Relaxed structures: Bi2S3

Shear strain was applied to Bi2S3 between [010] and [100]. The strain is the decrease of the right angle between them, in hundredths of a radian. Only the atoms relaxed in the strained cells.

Bi2S3 (Pnma), +1.2% shear strain between [010] and [100], relaxed in HSE06+D3 (VASP):
{"group": "P2_1/c", "cell": {"a": 3.965, "b": 11.083, "c": 11.423, "beta": 90.69}, "sites": [["Bi", "4e", 0.2505, 0.1749, 0.9811], ["Bi", "4e", 0.2595, 0.532, 0.1581], ["S", "4e", 0.2421, 0.1909, 0.2874], ["S", "4e", 0.2496, 0.6284, 0.9521], ["S", "4e", 0.2542, 0.5568, 0.6223]]}

Bi2S3 (Pnma), +1.2% shear strain between [010] and [100], relaxed in rVV10 (our DFT code):
{"group": "P2_1/c", "cell": {"a": 4.057, "b": 11.219, "c": 11.428, "beta": 90.69}, "sites": [["Bi", "4e", 0.2506, 0.1739, 0.9902], ["Bi", "4e", 0.2582, 0.5337, 0.1623], ["S", "4e", 0.2426, 0.194, 0.2833], ["S", "4e", 0.2495, 0.6299, 0.9493], ["S", "4e", 0.2541, 0.5571, 0.6217]]}

Bi2S3 (Pnma), +1.2% shear strain between [010] and [100], relaxed in r2SCAN+D3(BJ) (our DFT code):
{"group": "P2_1/c", "cell": {"a": 3.982, "b": 11.072, "c": 11.356, "beta": 90.69}, "sites": [["Bi", "4e", 0.2507, 0.1745, 0.9862], ["Bi", "4e", 0.2585, 0.5326, 0.1606], ["S", "4e", 0.2426, 0.193, 0.286], ["S", "4e", 0.2494, 0.6286, 0.951], ["S", "4e", 0.2539, 0.5573, 0.6216]]}

Bi2S3 (Pnma), +2.4% shear strain between [010] and [100], relaxed in HSE06+D3 (VASP):
{"group": "P2_1/c", "cell": {"a": 3.965, "b": 11.083, "c": 11.424, "beta": 91.38}, "sites": [["Bi", "4e", 0.251, 0.1751, 0.9811], ["Bi", "4e", 0.2692, 0.5319, 0.1581], ["S", "4e", 0.2341, 0.1908, 0.2873], ["S", "4e", 0.2492, 0.6285, 0.952], ["S", "4e", 0.2585, 0.5568, 0.6221]]}

Bi2S3 (Pnma), +2.4% shear strain between [010] and [100], relaxed in rVV10 (our DFT code):
{"group": "P2_1/c", "cell": {"a": 4.057, "b": 11.219, "c": 11.428, "beta": 91.38}, "sites": [["Bi", "4e", 0.2512, 0.174, 0.9901], ["Bi", "4e", 0.2664, 0.5337, 0.1622], ["S", "4e", 0.2351, 0.194, 0.2832], ["S", "4e", 0.2489, 0.63, 0.9492], ["S", "4e", 0.2582, 0.5571, 0.6216]]}

Bi2S3 (Pnma), +2.4% shear strain between [010] and [100], relaxed in r2SCAN+D3(BJ) (our DFT code):
{"group": "P2_1/c", "cell": {"a": 3.982, "b": 11.072, "c": 11.357, "beta": 91.38}, "sites": [["Bi", "4e", 0.2514, 0.1746, 0.9862], ["Bi", "4e", 0.2669, 0.5325, 0.1606], ["S", "4e", 0.2352, 0.193, 0.286], ["S", "4e", 0.2489, 0.6287, 0.9509], ["S", "4e", 0.2578, 0.5573, 0.6215]]}

Bi2S3 (Pnma), +3.6% shear strain between [010] and [100], relaxed in HSE06+D3 (VASP):
{"group": "P2_1/c", "cell": {"a": 3.966, "b": 11.083, "c": 11.425, "beta": 92.06}, "sites": [["Bi", "4e", 0.2513, 0.1753, 0.9811], ["Bi", "4e", 0.2777, 0.5318, 0.158], ["S", "4e", 0.2266, 0.1907, 0.2873], ["S", "4e", 0.2486, 0.6286, 0.9518], ["S", "4e", 0.2625, 0.5568, 0.6219]]}

Bi2S3 (Pnma), +3.6% shear strain between [010] and [100], relaxed in rVV10 (our DFT code):
{"group": "P2_1/c", "cell": {"a": 4.058, "b": 11.219, "c": 11.429, "beta": 92.06}, "sites": [["Bi", "4e", 0.2517, 0.1743, 0.99], ["Bi", "4e", 0.2742, 0.5335, 0.1621], ["S", "4e", 0.2279, 0.1938, 0.2831], ["S", "4e", 0.2482, 0.6301, 0.949], ["S", "4e", 0.2623, 0.5572, 0.6215]]}

Bi2S3 (Pnma), +3.6% shear strain between [010] and [100], relaxed in r2SCAN+D3(BJ) (our DFT code):
{"group": "P2_1/c", "cell": {"a": 3.983, "b": 11.072, "c": 11.358, "beta": 92.06}, "sites": [["Bi", "4e", 0.252, 0.1749, 0.9861], ["Bi", "4e", 0.2749, 0.5323, 0.1605], ["S", "4e", 0.2279, 0.1928, 0.2859], ["S", "4e", 0.2481, 0.6288, 0.9507], ["S", "4e", 0.2615, 0.5574, 0.6214]]}
